Relaxed structures: Fe7Ir

In Fe7Ir, every Fe atom was replaced by Mn or Co. Each began in the structure of Fe7Ir, and the atoms and the lattice relaxed within its symmetry.

Fe7Ir (P4/mmm), spin-polarized, relaxed in HSE06:
{"group": "P4/mmm", "cell": {"a": 4.097, "c": 6.073}, "sites": [["Fe", "1a", 0, 0, 0], ["Fe", "1b", 0, 0, 0.5], ["Fe", "1c", 0.5, 0.5, 0], ["Fe", "4i", 0, 0.5, 0.2414], ["Ir", "1d", 0.5, 0.5, 0.5]]}

Fe7Ir (P4/mmm), spin-polarized, relaxed in HSE12 (doubtful):
{"group": "P4/mmm", "cell": {"a": 4.103, "c": 6.096}, "sites": [["Fe", "1a", 0, 0, 0], ["Fe", "1b", 0, 0, 0.5], ["Fe", "1c", 0.5, 0.5, 0], ["Fe", "4i", 0, 0.5, 0.2424], ["Ir", "1d", 0.5, 0.5, 0.5]]}

Co7Ir (P4/mmm), spin-polarized, unstable to distortion according to a learned potential, relaxed in PBEsol:
{"group": "P4/mmm", "cell": {"a": 4.084, "c": 5.346}, "sites": [["Co", "1a", 0, 0, 0], ["Co", "1b", 0, 0, 0.5], ["Co", "1c", 0.5, 0.5, 0], ["Co", "4i", 0, 0.5, 0.2336], ["Ir", "1d", 0.5, 0.5, 0.5]]}
